Relaxed structures from a DFT study of interstitial P in MoS2 (R3m)

They can include metastable forms and reference structures, such as a clean host or a free molecule. Learned potentials proposed many of the starting structures, and made any amorphous part.

A periodic cell (Mo16PS32, charge +3), relaxed in DD-RSH-CAM:
49
Lattice="6.3508 -3.6667 -6.1949 0 7.3333 -6.1949 6.3508 3.6667 6.1949" pbc="T T T"
P 7.938 4.588 -8.973
S 6.289 3.628 -7.772
S 6.355 -1.835 -7.722
S 1.589 6.417 -7.725
Mo 3.185 1.838 -6.201
Mo 6.374 1.802 -6.216
Mo 4.747 4.613 -6.215
Mo 7.94 4.583 -6.215
Mo 0.004 7.332 -6.192
Mo 3.177 7.332 -6.192
S 6.343 -1.832 -4.651
S 4.77 0.923 -4.667
S 7.94 0.923 -4.655
S 3.184 3.668 -4.665
S 6.355 3.667 -4.698
S 9.525 3.667 -4.698
S 1.59 6.399 -4.659
S 4.773 6.41 -4.654
S 7.94 6.412 -4.696
S 11.109 6.411 -4.654
S 4.725 -0.895 -1.559
S 7.939 -0.839 -1.577
S 1.59 4.534 -1.559
S 3.238 7.295 -1.575
S 3.175 1.832 -1.527
S 6.344 1.849 -1.542
S 9.537 1.849 -1.542
S 4.771 4.568 -1.543
S 7.94 4.585 -1.54
S 11.109 4.567 -1.543
S 6.366 7.337 -1.548
S 9.513 7.337 -1.548
Mo 6.32 -0.004 -0.019
Mo 9.562 -0.005 -0.019
Mo 1.59 2.745 0.006
Mo 7.941 2.746 -0.005
Mo 4.777 2.752 -0.002
Mo 11.105 2.752 -0.001
Mo 3.157 5.469 -0.021
Mo 6.346 5.505 -0.006
Mo 7.941 8.234 -0.006
Mo 4.783 8.279 -0.019
S 3.189 1.836 1.544
S 6.359 1.825 1.53
S 9.523 1.824 1.53
S 4.76 4.59 1.528
S 7.941 4.587 1.527
S 6.346 7.335 1.53
S 4.804 2.771 4.637

A periodic cell (Mo16PS32, charge +2, net moment 1 μB), relaxed in DD-RSH-CAM:
49
Lattice="6.3508 -3.6667 -6.1949 0 7.3333 -6.1949 6.3508 3.6667 6.1949" pbc="T T T"
P 7.928 4.714 -8.98
S 6.279 3.601 -7.739
S 1.589 6.417 -7.735
Mo 3.182 1.834 -6.199
Mo 6.342 1.8 -6.185
Mo 4.751 4.597 -6.201
Mo 7.942 4.561 -6.208
S 6.329 -1.817 -4.687
S 4.749 0.901 -4.657
S 3.177 3.666 -4.659
S 6.349 3.662 -4.674
S 9.532 3.662 -4.672
S 1.589 6.415 -4.668
S 4.766 6.417 -4.657
S 7.94 6.413 -4.697
S 11.115 6.418 -4.656
S 7.941 0.902 -4.645
S 4.735 -0.916 -1.56
S 6.346 1.84 -1.56
S 9.533 1.839 -1.56
S 11.106 4.581 -1.55
S 7.94 -0.854 -1.548
S 0.004 1.835 -1.55
S 3.175 1.836 -1.549
S 1.591 4.565 -1.532
S 4.775 4.581 -1.549
S 7.939 4.59 -1.541
S 3.251 7.267 -1.541
S 6.364 7.338 -1.542
S 9.515 7.338 -1.542
Mo 3.177 0.002 -0.01
Mo 6.315 -0.003 -0.019
Mo 9.565 -0.003 -0.019
Mo 1.591 2.747 -0.011
Mo 7.941 2.739 -0.021
Mo 4.783 2.754 -0.025
Mo 11.099 2.754 -0.027
Mo 3.191 5.467 0.011
Mo 6.349 5.501 -0.002
Mo 7.94 8.243 -0.005
Mo 4.781 8.262 -0.004
S 3.201 1.849 1.51
S 6.357 1.83 1.519
S 9.524 1.83 1.518
S 4.782 4.568 1.539
S 7.941 4.573 1.522
S 6.356 7.333 1.538
S 4.794 2.749 4.638
Mo 6.354 3.669 6.185

A periodic cell (Mo16PS32, charge +1), relaxed in DD-RSH-CAM:
49
Lattice="6.3508 -3.6667 -6.1949 0 7.3333 -6.1949 6.3508 3.6667 6.1949" pbc="T T T"
S 6.325 3.69 -7.798
S 6.376 -1.782 -7.69
S 1.624 6.34 -7.644
Mo 6.34 1.839 -6.274
Mo 3.247 1.896 -6.336
Mo 4.746 4.607 -6.251
Mo 7.921 4.605 -6.278
Mo 7.947 -0.885 -6.204
Mo 12.692 7.331 -6.195
S 6.311 -1.797 -4.692
S 4.737 0.944 -4.737
S 7.923 0.973 -4.711
S 3.201 3.645 -4.703
S 6.347 3.679 -4.736
S 9.497 3.682 -4.75
S 1.574 6.395 -4.65
S 4.784 6.423 -4.687
S 7.926 6.428 -4.735
S 11.077 6.423 -4.702
S 4.667 4.558 -1.679
S 4.719 -0.888 -1.578
S 7.925 -0.895 -1.612
S 6.299 1.818 -1.642
S 9.515 1.829 -1.634
S 1.557 4.577 -1.609
S 7.914 4.603 -1.634
S 11.135 4.58 -1.642
S 3.151 7.367 -1.622
S 6.331 7.416 -1.639
S 9.508 7.404 -1.613
S 3.162 1.84 -1.533
Mo 6.212 5.551 -0.197
Mo 6.331 0.006 -0.074
Mo 9.518 0.02 -0.068
Mo 7.899 2.699 -0.128
Mo 4.757 2.766 -0.065
Mo 11.062 2.778 -0.066
Mo 3.126 5.516 -0.104
Mo 4.74 8.283 -0.077
Mo 3.177 0.012 0.015
Mo 7.923 8.204 0.005
P 7.892 4.709 1.176
S 6.34 1.824 1.446
S 4.72 4.631 1.412
S 9.478 1.848 1.455
S 3.189 1.874 1.527
S 6.271 7.3 1.458
S 7.397 4.291 3.017
S 4.773 2.792 4.61

A periodic cell (Mo16PS32, net moment 1 μB), relaxed in DD-RSH-CAM:
49
Lattice="6.3508 -3.6667 -6.1949 0 7.3333 -6.1949 6.3508 3.6667 6.1949" pbc="T T T"
Mo 6.324 3.677 -12.352
S 6.321 3.685 -7.791
S 6.323 -1.789 -7.656
S 1.585 6.364 -7.608
Mo 6.336 1.841 -6.263
Mo 4.737 4.609 -6.251
Mo 7.915 4.604 -6.272
Mo 7.919 -0.887 -6.164
Mo 3.165 7.346 -6.151
S 4.702 0.969 -4.746
S 7.916 0.977 -4.688
S 3.186 3.616 -4.726
S 6.336 3.683 -4.73
S 9.495 3.682 -4.738
S 4.784 6.421 -4.68
S 7.916 6.436 -4.738
S 11.054 6.42 -4.685
S 6.29 -1.79 -4.643
S 1.566 6.389 -4.622
S 6.252 1.804 -1.67
S 9.566 1.81 -1.66
S 4.651 4.552 -1.672
S 7.913 4.609 -1.705
S 11.163 4.557 -1.651
S 4.693 -0.883 -1.569
S 7.917 -0.903 -1.611
S 1.555 4.559 -1.58
S 3.152 7.357 -1.605
S 6.33 7.439 -1.643
S 9.498 7.435 -1.633
S 3.147 1.85 -1.49
Mo 7.903 2.681 -0.22
Mo 6.224 5.555 -0.227
Mo 9.595 5.563 -0.205
Mo 6.319 0.009 -0.08
Mo 9.513 0.015 -0.074
Mo 3.132 5.509 -0.082
Mo 4.741 8.28 -0.065
Mo 4.753 2.771 -0.048
Mo 11.059 2.78 -0.031
Mo 7.915 8.211 0.012
P 7.914 4.647 1.085
S 6.376 1.852 1.422
S 9.434 1.858 1.434
S 4.762 4.637 1.421
S 6.282 7.277 1.454
S 3.191 1.879 1.552
S 7.677 4.327 2.957
S 4.787 2.792 4.624

A periodic cell (Mo16PS32, charge -1), relaxed in DD-RSH-CAM:
49
Lattice="6.3508 -3.6667 -6.1949 0 7.3333 -6.1949 6.3508 3.6667 6.1949" pbc="T T T"
Mo 6.317 3.672 -12.33
S 6.319 3.677 -7.792
S 6.289 -1.807 -7.625
S 1.558 6.402 -7.635
Mo 6.331 1.831 -6.266
Mo 4.728 4.603 -6.26
Mo 7.909 4.594 -6.268
Mo 7.908 -0.899 -6.139
Mo 3.15 7.339 -6.138
S 4.671 0.989 -4.764
S 3.165 3.594 -4.762
S 7.911 0.973 -4.678
S 6.323 3.673 -4.735
S 9.497 3.672 -4.737
S 4.771 6.403 -4.673
S 7.908 6.428 -4.729
S 11.047 6.401 -4.672
S 6.278 -1.797 -4.614
S 1.559 6.375 -4.613
S 7.911 4.594 -1.754
S 6.227 1.79 -1.662
S 9.592 1.791 -1.659
S 4.643 4.533 -1.665
S 11.173 4.532 -1.658
S 6.329 7.457 -1.664
S 9.49 7.454 -1.661
S 4.681 -0.877 -1.558
S 7.91 -0.904 -1.594
S 1.556 4.533 -1.567
S 3.147 7.345 -1.599
S 3.168 1.856 -1.44
Mo 7.909 2.67 -0.256
Mo 6.243 5.557 -0.265
Mo 9.577 5.558 -0.257
Mo 6.309 0.008 -0.064
Mo 9.51 0.009 -0.062
Mo 3.136 5.498 -0.075
Mo 4.74 8.27 -0.067
Mo 4.761 2.771 -0.013
Mo 11.052 2.774 -0.004
Mo 7.91 8.231 -0.009
P 7.909 4.599 1.053
S 6.405 1.869 1.431
S 9.407 1.868 1.437
S 4.798 4.654 1.421
S 6.302 7.257 1.429
S 3.19 1.869 1.577
S 7.877 4.598 2.935
S 4.785 2.792 4.637

A periodic cell (Mo16PS32, charge -3, net moment 2 μB), relaxed in DD-RSH-CAM:
49
Lattice="6.3508 -3.6667 -6.1949 0 7.3333 -6.1949 6.3508 3.6667 6.1949" pbc="T T T"
P 7.94 5.053 -8.428
S 6.347 -1.834 -7.696
S 6.23 3.501 -7.731
S 1.588 6.409 -7.71
S 4.783 6.373 -7.716
S 11.096 6.375 -7.716
S 7.939 0.904 -7.632
Mo 4.742 -0.897 -6.164
Mo 7.94 -0.945 -6.152
Mo 7.94 4.145 -6.189
Mo 4.734 4.503 -6.187
Mo 1.589 4.569 -6.178
Mo 3.19 7.319 -6.185
Mo 12.691 7.32 -6.184
Mo 3.171 1.82 -6.149
Mo 6.227 1.766 -6.126
S 7.939 6.264 -4.956
S 6.321 -1.85 -4.654
S 7.94 0.915 -4.66
S 1.589 6.412 -4.657
S 4.816 6.403 -4.69
S 11.062 6.404 -4.691
S 4.703 0.869 -4.57
S 6.269 3.592 -4.601
S 9.611 3.592 -4.601
S 3.155 3.661 -4.621
S 7.936 -0.289 -1.831
S 6.324 1.96 -1.554
S 9.555 1.96 -1.554
S 3.181 1.834 -1.502
S 4.808 4.562 -1.522
S 7.94 4.607 -1.498
S 11.071 4.562 -1.522
S 3.299 7.165 -1.536
S 6.386 7.299 -1.525
S 9.493 7.298 -1.525
Mo 6.33 0.148 -0.051
Mo 9.548 0.147 -0.052
Mo 4.787 2.771 0.031
Mo 7.94 2.785 0.025
Mo 6.359 5.488 0.045
Mo 4.795 8.171 0.007
Mo 3.301 5.433 0.069
S 3.21 1.816 1.54
S 6.37 1.853 1.575
S 9.51 1.852 1.575
S 4.826 4.537 1.624
S 7.94 4.586 1.579
S 6.373 7.329 1.573

A periodic cell (Mo16PS32, charge +1, net moment 2 μB), relaxed in DD-RSH-CAM:
49
Lattice="6.3508 -3.6667 -6.1949 0 7.3333 -6.1949 6.3508 3.6667 6.1949" pbc="T T T"
P 6.356 1.995 -8.865
S 6.351 3.833 -7.787
S 6.351 -1.815 -7.697
S 3.154 3.7 -7.698
S 9.548 3.701 -7.697
Mo 6.353 -3.637 -6.174
Mo 4.752 -0.911 -6.156
Mo 7.953 -0.912 -6.156
Mo 3.141 1.861 -6.16
Mo 6.352 1.857 -6.188
Mo 9.562 1.861 -6.16
Mo 1.586 4.614 -6.168
Mo 4.739 4.637 -6.165
Mo 7.964 4.638 -6.164
Mo 11.118 4.614 -6.167
S 6.351 3.69 -4.665
S 1.614 6.464 -4.657
S 11.092 6.463 -4.656
S 6.352 -1.808 -4.621
S 4.765 0.948 -4.649
S 7.939 0.948 -4.649
S 3.168 3.693 -4.622
S 9.535 3.693 -4.623
S 4.764 6.459 -4.63
S 7.94 6.459 -4.63
S 1.589 -0.885 -1.513
S 4.764 -0.868 -1.525
S 7.94 -0.867 -1.524
S 11.114 -0.885 -1.513
S 3.188 1.863 -1.517
S 6.352 1.871 -1.504
S 9.515 1.863 -1.517
S 1.681 4.563 -1.504
S 4.778 4.609 -1.516
S 7.925 4.609 -1.515
S 11.021 4.563 -1.503
S 6.351 7.362 -1.511
Mo 3.194 0.039 0.008
Mo 6.353 0.029 0.019
Mo 9.511 0.039 0.01
Mo 4.764 2.786 0.031
Mo 7.94 2.785 0.031
Mo 6.352 5.514 0.019
S 3.187 1.854 1.571
S 6.352 1.862 1.559
S 9.517 1.854 1.572
S 4.776 4.609 1.575
S 7.926 4.61 1.575
S 6.352 7.341 1.552

A periodic cell (Mo16PS32, atomic moments summing to 0.8 μB), relaxed in r2SCAN+rVV10:
49
Lattice="6.3508 -3.6667 -6.1949 0 7.3333 -6.1949 6.3508 3.6667 6.1949" pbc="T T T"
Mo 6.352 3.636 -12.348
S 6.346 3.641 -7.812
S 6.334 -1.812 -7.641
S 1.62 6.338 -7.64
Mo 6.36 1.799 -6.261
Mo 4.76 4.563 -6.254
Mo 7.943 4.559 -6.275
Mo 7.948 -0.927 -6.155
Mo 3.193 7.309 -6.153
S 4.722 0.931 -4.716
S 7.945 0.94 -4.669
S 3.202 3.583 -4.711
S 6.362 3.64 -4.713
S 9.526 3.638 -4.726
S 4.807 6.375 -4.661
S 7.943 6.388 -4.718
S 11.086 6.369 -4.666
S 6.316 -1.834 -4.612
S 1.595 6.348 -4.609
S 6.282 1.758 -1.689
S 9.59 1.765 -1.673
S 4.684 4.511 -1.695
S 11.18 4.516 -1.662
S 7.943 4.559 -1.73
S 6.359 7.392 -1.672
S 9.524 7.387 -1.658
S 4.721 -0.925 -1.587
S 7.945 -0.944 -1.628
S 1.577 4.515 -1.6
S 3.179 7.317 -1.632
S 3.175 1.814 -1.505
Mo 7.929 2.634 -0.219
Mo 6.26 5.509 -0.235
Mo 9.616 5.521 -0.199
Mo 6.347 -0.036 -0.079
Mo 9.541 -0.031 -0.07
Mo 3.158 5.468 -0.092
Mo 4.772 8.235 -0.073
Mo 4.783 2.726 -0.049
Mo 11.073 2.742 -0.012
Mo 7.943 8.177 -0.002
P 7.945 4.585 1.095
S 6.399 1.802 1.443
S 4.786 4.599 1.427
S 9.453 1.81 1.463
S 6.319 7.237 1.463
S 3.221 1.837 1.576
S 7.583 4.322 2.963
S 4.815 2.754 4.605
